Relaxed structures: Cr5B2P

In Cr5B2P, one Cr atom in 20 (9-fold site) was replaced by Mo or Sb. All runs used one cell of 32 atoms, in which the atoms and the lattice relaxed.

Cr5B2P (Fmmm), relaxed in r2SCAN:
{"group": "Fmmm", "cell": {"a": 7.783, "b": 7.785, "c": 10.265}, "sites": [["B", "8g", 0.1178, 0, 0.5], ["B", "8h", 0, 0.1177, 0], ["Cr", "8e", 0.25, 0.25, 0], ["Cr", "16m", 0, 0.1699, 0.362], ["Cr", "16n", 0.1698, 0, 0.1382], ["P", "8f", 0.25, 0.25, 0.25]]}

Cr5B2P (Fmmm), relaxed in PBEsol:
{"group": "Fmmm", "cell": {"a": 7.763, "b": 7.767, "c": 10.195}, "sites": [["B", "8g", 0.119, 0, 0.5], ["B", "8h", 0, 0.1189, 0], ["Cr", "8e", 0.25, 0.25, 0], ["Cr", "16m", 0, 0.1688, 0.3611], ["Cr", "16n", 0.1686, 0, 0.1391], ["P", "8f", 0.25, 0.25, 0.25]]}

Mo substituting for Cr (9-fold site) in Cr5B2P (Fmmm), 1 in 20, relaxed in r2SCAN:
32
Lattice="-2.7766 2.7579 -5.167 2.7579 -2.7766 -5.167 -5.52 -5.52 -0.0203" pbc="T T T"
Cr -3.708 -4.598 -8.926
Cr -1.836 -0.966 -8.915
P -0.015 -0.013 -7.756
P -2.707 -2.801 -7.725
Cr -3.711 -6.478 -6.627
Cr -1.843 -4.61 -6.59
Cr -4.605 -3.718 -6.609
Cr -0.927 -1.811 -6.587
Cr -3.705 -0.938 -6.574
Cr -1.834 0.933 -6.593
B -2.126 -6.221 -5.213
B -3.454 -4.893 -5.213
B -6.183 -3.416 -5.188
B -0.641 -3.408 -5.194
Cr -2.781 -2.749 -5.22
B -4.888 -2.121 -5.18
B 0.644 -2.123 -5.165
B -2.115 -0.65 -5.167
Cr -0.018 -0.01 -5.159
B -3.417 0.652 -5.167
Cr -2.777 2.749 -5.159
Cr -3.726 -6.493 -3.771
Cr -4.589 -3.698 -3.759
Cr -3.708 -0.941 -3.761
Mo -1.839 -4.606 -3.69
Cr -0.957 -1.827 -3.748
Cr -1.825 0.942 -3.745
P -2.792 -2.697 -2.558
P -0.003 -0.006 -2.589
Cr -3.708 -4.595 -1.442
Cr -1.802 -0.918 -1.42
Cr -2.739 -2.772 -0.053

Mo substituting for Cr (9-fold site) in Cr5B2P (Fmmm), 1 in 20, relaxed in PBEsol:
32
Lattice="-2.7692 2.751 -5.1321 2.751 -2.7692 -5.1321 -5.5056 -5.5056 -0.0198" pbc="T T T"
Cr -3.69 -4.59 -8.854
Cr -1.838 -0.958 -8.844
P -2.704 -2.791 -7.669
P -0.015 -0.012 -7.705
Cr -3.694 -6.454 -6.592
Cr -1.848 -4.609 -6.557
Cr -4.602 -3.701 -6.573
Cr -0.917 -1.812 -6.552
Cr -1.836 0.924 -6.558
Cr -3.688 -0.928 -6.537
B -2.113 -6.213 -5.176
B -3.453 -4.873 -5.176
B -0.644 -3.404 -5.16
Cr -2.771 -2.743 -5.188
B -6.173 -3.413 -5.149
B -4.868 -2.108 -5.144
B 0.648 -2.112 -5.13
B -2.103 -0.655 -5.131
Cr -0.018 -0.01 -5.126
B -3.415 0.657 -5.131
Cr -2.77 2.742 -5.126
Cr -3.711 -6.472 -3.737
Mo -1.838 -4.598 -3.663
Cr -4.581 -3.681 -3.722
Cr -0.949 -1.829 -3.712
Cr -3.692 -0.932 -3.724
Cr -1.826 0.934 -3.709
P -0.002 -0.006 -2.573
P -2.782 -2.695 -2.537
Cr -3.692 -4.593 -1.44
Cr -1.803 -0.908 -1.42
Cr -2.734 -2.762 -0.056

Sb substituting for Cr (9-fold site) in Cr5B2P (Fmmm), 1 in 20, relaxed in r2SCAN:
32
Lattice="-2.8176 2.7594 -5.1988 2.7594 -2.8176 -5.1988 -5.5307 -5.5307 -0.0629" pbc="T T T"
Cr -3.703 -4.649 -9.035
Cr -1.86 -1 -8.989
P -5.571 -5.574 -7.877
P -2.626 -2.862 -7.735
Cr -3.754 -6.542 -6.734
Cr -4.609 -3.773 -6.694
Cr -3.747 -0.959 -6.673
Cr -1.841 -4.63 -6.619
Cr -0.936 -1.82 -6.618
Cr -1.848 0.94 -6.637
B -2.158 -6.315 -5.339
B -3.526 -4.947 -5.339
B -6.211 -3.422 -5.283
B -4.906 -2.118 -5.283
Cr -0.026 -5.575 -5.205
B -0.643 -3.431 -5.233
Cr -2.786 -2.814 -5.205
B 0.632 -2.157 -5.206
B -2.154 -0.669 -5.235
Cr -0.054 -0.023 -5.181
B -3.458 0.635 -5.235
Cr -2.812 2.734 -5.181
Cr -3.768 -6.557 -3.869
Cr -4.62 -3.674 -3.836
Cr -0.971 -1.831 -3.791
Cr -3.727 -0.939 -3.831
Cr -1.853 0.936 -3.795
Sb -1.973 -4.761 -3.577
P -5.545 -5.542 -2.679
P -2.833 -2.597 -2.536
Cr -3.744 -4.58 -1.496
Cr -1.791 -0.907 -1.419

Sb substituting for Cr (9-fold site) in Cr5B2P (Fmmm), 1 in 20, relaxed in PBEsol:
32
Lattice="-2.8089 2.7554 -5.1644 2.7554 -2.8089 -5.1644 -5.5162 -5.5162 -0.0576" pbc="T T T"
Cr -3.678 -4.647 -8.951
Cr -1.856 -0.985 -8.915
P -5.552 -5.554 -7.824
P -2.622 -2.846 -7.676
Cr -3.728 -6.51 -6.69
Cr -4.603 -3.752 -6.651
Cr -1.864 -4.646 -6.609
Cr -0.921 -1.812 -6.581
Cr -3.727 -0.945 -6.632
Cr -1.847 0.935 -6.603
B -2.136 -6.308 -5.296
B -3.525 -4.918 -5.296
Cr -0.024 -5.555 -5.177
B -6.201 -3.418 -5.239
B -0.645 -3.428 -5.203
Cr -2.773 -2.806 -5.177
B -4.887 -2.104 -5.242
B 0.636 -2.146 -5.17
B -2.14 -0.67 -5.194
Cr -0.05 -0.02 -5.153
B -3.452 0.642 -5.194
Cr -2.802 2.733 -5.153
Cr -3.753 -6.535 -3.832
Cr -4.62 -3.651 -3.787
Cr -0.958 -1.829 -3.75
Cr -3.716 -0.933 -3.795
Cr -1.853 0.929 -3.756
Sb -1.962 -4.744 -3.559
P -5.527 -5.525 -2.66
P -2.819 -2.596 -2.511
Cr -3.726 -4.577 -1.487
Cr -1.785 -0.894 -1.417
